Relaxed structures: BaSr3Ni4Si4

Hydrostatic pressure was applied to BaSr3Ni4Si4. The atoms and the lattice relaxed at each pressure.

BaSr3Ni4Si4 (I4mm), relaxed in N12 (VASP):
{"group": "I4mm", "cell": {"a": 5.667, "c": 17.33}, "sites": [["Ba", "2a", 0, 0, 0.0948], ["Ni", "8c", 0.2477, 0.2477, 0.7511], ["Si", "2a", 0, 0, 0.3097], ["Si", "2a", 0, 0, 0.8158], ["Si", "4b", 0, 0.5, 0.1895], ["Sr", "2a", 0, 0, 0.6061], ["Sr", "4b", 0, 0.5, 0.3951]]}

BaSr3Ni4Si4 (I4mm), relaxed in HSEsol+SOC (our DFT code):
{"group": "I4mm", "cell": {"a": 5.652, "c": 17.764}, "sites": [["Ba", "2a", 0, 0, 0.0952], ["Ni", "8c", 0.2474, 0.2474, 0.7511], ["Si", "2a", 0, 0, 0.3055], ["Si", "2a", 0, 0, 0.8124], ["Si", "4b", 0, 0.5, 0.193], ["Sr", "2a", 0, 0, 0.6064], ["Sr", "4b", 0, 0.5, 0.395]]}

BaSr3Ni4Si4 (I4mm), at 1 GPa, relaxed in r2SCAN (our DFT code):
{"group": "I4mm", "cell": {"a": 5.663, "c": 17.664}, "sites": [["Ba", "2a", 0, 0, 0.5923], ["Ni", "8c", 0.2476, 0.2476, 0.2512], ["Si", "2a", 0, 0, 0.3152], ["Si", "2a", 0, 0, 0.8089], ["Si", "4b", 0, 0.5, 0.1904], ["Sr", "2a", 0, 0, 0.1045], ["Sr", "4b", 0, 0.5, 0.3969]]}

BaSr3Ni4Si4 (I4mm), at 1 GPa, relaxed in PBEsol (our DFT code):
{"group": "I4mm", "cell": {"a": 5.636, "c": 16.903}, "sites": [["Ba", "2a", 0, 0, 0.0898], ["Ni", "8c", 0.2474, 0.2474, 0.7511], ["Si", "2a", 0, 0, 0.3124], ["Si", "2a", 0, 0, 0.8192], ["Si", "4b", 0, 0.5, 0.1866], ["Sr", "2a", 0, 0, 0.6011], ["Sr", "4b", 0, 0.5, 0.4]]}

BaSr3Ni4Si4 (I4mm), at 1 GPa, relaxed in N12 (VASP):
{"group": "I4mm", "cell": {"a": 5.649, "c": 16.706}, "sites": [["Ba", "2a", 0, 0, 0.0903], ["Ni", "8c", 0.2478, 0.2478, 0.7511], ["Si", "2a", 0, 0, 0.3124], ["Si", "2a", 0, 0, 0.8191], ["Si", "4b", 0, 0.5, 0.1867], ["Sr", "2a", 0, 0, 0.6024], ["Sr", "4b", 0, 0.5, 0.399]]}

BaSr3Ni4Si4 (I4mm), at 1 GPa, relaxed in r2SCAN+SOC (our DFT code):
{"group": "I4mm", "cell": {"a": 5.663, "c": 17.654}, "sites": [["Ba", "2a", 0, 0, 0.0921], ["Ni", "8c", 0.2476, 0.2476, 0.7512], ["Si", "2a", 0, 0, 0.3089], ["Si", "2a", 0, 0, 0.8152], ["Si", "4b", 0, 0.5, 0.1904], ["Sr", "2a", 0, 0, 0.6045], ["Sr", "4b", 0, 0.5, 0.397]]}

BaSr3Ni4Si4 (I4mm), at 1 GPa, relaxed in HSEsol+SOC (our DFT code):
{"group": "I4mm", "cell": {"a": 5.631, "c": 17.272}, "sites": [["Ba", "2a", 0, 0, 0.5918], ["Ni", "8c", 0.2474, 0.2474, 0.2511], ["Si", "2a", 0, 0, 0.3147], ["Si", "2a", 0, 0, 0.8075], ["Si", "4b", 0, 0.5, 0.1911], ["Sr", "2a", 0, 0, 0.1035], ["Sr", "4b", 0, 0.5, 0.398]]}

BaSr3Ni4Si4 (I4mm), at 2 GPa, relaxed in r2SCAN (our DFT code):
{"group": "I4mm", "cell": {"a": 5.642, "c": 17.239}, "sites": [["Ba", "2a", 0, 0, 0.0895], ["Ni", "8c", 0.2476, 0.2476, 0.7512], ["Si", "2a", 0, 0, 0.3107], ["Si", "2a", 0, 0, 0.8174], ["Si", "4b", 0, 0.5, 0.1885], ["Sr", "2a", 0, 0, 0.6021], ["Sr", "4b", 0, 0.5, 0.3994]]}

BaSr3Ni4Si4 (I4mm), at 2 GPa, relaxed in PBEsol (our DFT code):
{"group": "I4mm", "cell": {"a": 5.635, "c": 16.296}, "sites": [["Ba", "2a", 0, 0, 0.0863], ["Ni", "8c", 0.2479, 0.2479, 0.7511], ["Si", "2a", 0, 0, 0.3155], ["Si", "2a", 0, 0, 0.8216], ["Si", "4b", 0, 0.5, 0.184], ["Sr", "2a", 0, 0, 0.5983], ["Sr", "4b", 0, 0.5, 0.4029]]}

BaSr3Ni4Si4 (I4mm), at 2 GPa, relaxed in r2SCAN+SOC (our DFT code):
{"group": "I4mm", "cell": {"a": 5.641, "c": 17.235}, "sites": [["Ba", "2a", 0, 0, 0.0893], ["Ni", "8c", 0.2475, 0.2475, 0.7512], ["Si", "2a", 0, 0, 0.3107], ["Si", "2a", 0, 0, 0.8175], ["Si", "4b", 0, 0.5, 0.1884], ["Sr", "2a", 0, 0, 0.6021], ["Sr", "4b", 0, 0.5, 0.3995]]}

BaSr3Ni4Si4 (I4mm), at 2 GPa, relaxed in HSEsol+SOC (our DFT code):
{"group": "I4mm", "cell": {"a": 5.614, "c": 16.827}, "sites": [["Ba", "2a", 0, 0, 0.089], ["Ni", "8c", 0.2475, 0.2475, 0.7511], ["Si", "2a", 0, 0, 0.3094], ["Si", "2a", 0, 0, 0.8169], ["Si", "4b", 0, 0.5, 0.1891], ["Sr", "2a", 0, 0, 0.6012], ["Sr", "4b", 0, 0.5, 0.4005]]}

BaSr3Ni4Si4 (I4mm), at 3 GPa, relaxed in r2SCAN (our DFT code):
{"group": "I4mm", "cell": {"a": 5.758, "c": 15.001}, "sites": [["Ba", "2a", 0, 0, 0.5799], ["Ni", "8c", 0.2489, 0.2489, 0.7513], ["Si", "2a", 0, 0, 0.3234], ["Si", "2a", 0, 0, 0.8246], ["Si", "4b", 0, 0.5, 0.1787], ["Sr", "2a", 0, 0, 0.0945], ["Sr", "4b", 0, 0.5, 0.4074]]}

BaSr3Ni4Si4 (I4mm), at 3 GPa, relaxed in PBEsol (our DFT code):
{"group": "I4mm", "cell": {"a": 5.729, "c": 14.528}, "sites": [["Ba", "2a", 0, 0, 0.5784], ["Ni", "8c", 0.2486, 0.2486, 0.7512], ["Si", "2a", 0, 0, 0.3253], ["Si", "2a", 0, 0, 0.8278], ["Si", "4b", 0, 0.5, 0.1758], ["Sr", "2a", 0, 0, 0.0909], ["Sr", "4b", 0, 0.5, 0.4106]]}

BaSr3Ni4Si4 (I4mm), at 3 GPa, relaxed in N12 (VASP):
{"group": "I4mm", "cell": {"a": 5.744, "c": 14.091}, "sites": [["Ba", "2a", 0, 0, 0.0751], ["Ni", "8c", 0.2479, 0.2479, 0.2513], ["Si", "2a", 0, 0, 0.3307], ["Si", "2a", 0, 0, 0.8253], ["Si", "4b", 0, 0.5, 0.1741], ["Sr", "2a", 0, 0, 0.5873], ["Sr", "4b", 0, 0.5, 0.414]]}

BaSr3Ni4Si4 (I4mm), at 3 GPa, relaxed in r2SCAN+SOC (our DFT code):
{"group": "I4mm", "cell": {"a": 5.761, "c": 14.993}, "sites": [["Ba", "2a", 0, 0, 0.5799], ["Ni", "8c", 0.2488, 0.2488, 0.7513], ["Si", "2a", 0, 0, 0.3232], ["Si", "2a", 0, 0, 0.8245], ["Si", "4b", 0, 0.5, 0.1789], ["Sr", "2a", 0, 0, 0.0947], ["Sr", "4b", 0, 0.5, 0.4074]]}

BaSr3Ni4Si4 (I4mm), at 3 GPa, relaxed in HSEsol+SOC (our DFT code):
{"group": "I4mm", "cell": {"a": 5.701, "c": 14.886}, "sites": [["Ba", "2a", 0, 0, 0.0807], ["Ni", "8c", 0.2497, 0.2497, 0.2512], ["Si", "2a", 0, 0, 0.3221], ["Si", "2a", 0, 0, 0.823], ["Si", "4b", 0, 0.5, 0.1798], ["Sr", "2a", 0, 0, 0.5936], ["Sr", "4b", 0, 0.5, 0.408]]}

BaSr3Ni4Si4 (I4mm), at 4 GPa, relaxed in r2SCAN (our DFT code):
{"group": "I4mm", "cell": {"a": 5.758, "c": 14.598}, "sites": [["Ba", "2a", 0, 0, 0.0776], ["Ni", "8c", 0.2482, 0.2482, 0.2513], ["Si", "2a", 0, 0, 0.3279], ["Si", "2a", 0, 0, 0.8244], ["Si", "4b", 0, 0.5, 0.1764], ["Sr", "2a", 0, 0, 0.5919], ["Sr", "4b", 0, 0.5, 0.41]]}

BaSr3Ni4Si4 (I4mm), at 4 GPa, relaxed in PBEsol (our DFT code):
{"group": "I4mm", "cell": {"a": 5.72, "c": 14.238}, "sites": [["Ba", "2a", 0, 0, 0.0761], ["Ni", "8c", 0.248, 0.248, 0.2512], ["Si", "2a", 0, 0, 0.3304], ["Si", "2a", 0, 0, 0.8257], ["Si", "4b", 0, 0.5, 0.1741], ["Sr", "2a", 0, 0, 0.5888], ["Sr", "4b", 0, 0.5, 0.413]]}

BaSr3Ni4Si4 (I4mm), at 4 GPa, relaxed in N12 (VASP):
{"group": "I4mm", "cell": {"a": 5.729, "c": 13.913}, "sites": [["Ba", "2a", 0, 0, 0.0735], ["Ni", "8c", 0.2475, 0.2475, 0.2513], ["Si", "2a", 0, 0, 0.3323], ["Si", "2a", 0, 0, 0.8255], ["Si", "4b", 0, 0.5, 0.1731], ["Sr", "2a", 0, 0, 0.586], ["Sr", "4b", 0, 0.5, 0.4157]]}

BaSr3Ni4Si4 (I4mm), at 4 GPa, relaxed in r2SCAN+SOC (our DFT code):
{"group": "I4mm", "cell": {"a": 5.762, "c": 14.59}, "sites": [["Ba", "2a", 0, 0, 0.0776], ["Ni", "8c", 0.2482, 0.2482, 0.2513], ["Si", "2a", 0, 0, 0.3277], ["Si", "2a", 0, 0, 0.8242], ["Si", "4b", 0, 0.5, 0.1766], ["Sr", "2a", 0, 0, 0.5919], ["Sr", "4b", 0, 0.5, 0.41]]}

BaSr3Ni4Si4 (I4mm), at 4 GPa, relaxed in HSE06 (our DFT code):
{"group": "I4mm", "cell": {"a": 5.747, "c": 14.728}, "sites": [["Ba", "2a", 0, 0, 0.0795], ["Ni", "8c", 0.2495, 0.2495, 0.2513], ["Si", "2a", 0, 0, 0.3241], ["Si", "2a", 0, 0, 0.8241], ["Si", "4b", 0, 0.5, 0.1783], ["Sr", "2a", 0, 0, 0.592], ["Sr", "4b", 0, 0.5, 0.4094]]}

BaSr3Ni4Si4 (I4mm), at 4 GPa, relaxed in HSEsol+SOC (our DFT code):
{"group": "I4mm", "cell": {"a": 5.7, "c": 14.518}, "sites": [["Ba", "2a", 0, 0, 0.5786], ["Ni", "8c", 0.2492, 0.2492, 0.7513], ["Si", "2a", 0, 0, 0.3239], ["Si", "2a", 0, 0, 0.8251], ["Si", "4b", 0, 0.5, 0.1777], ["Sr", "2a", 0, 0, 0.0911], ["Sr", "4b", 0, 0.5, 0.4104]]}
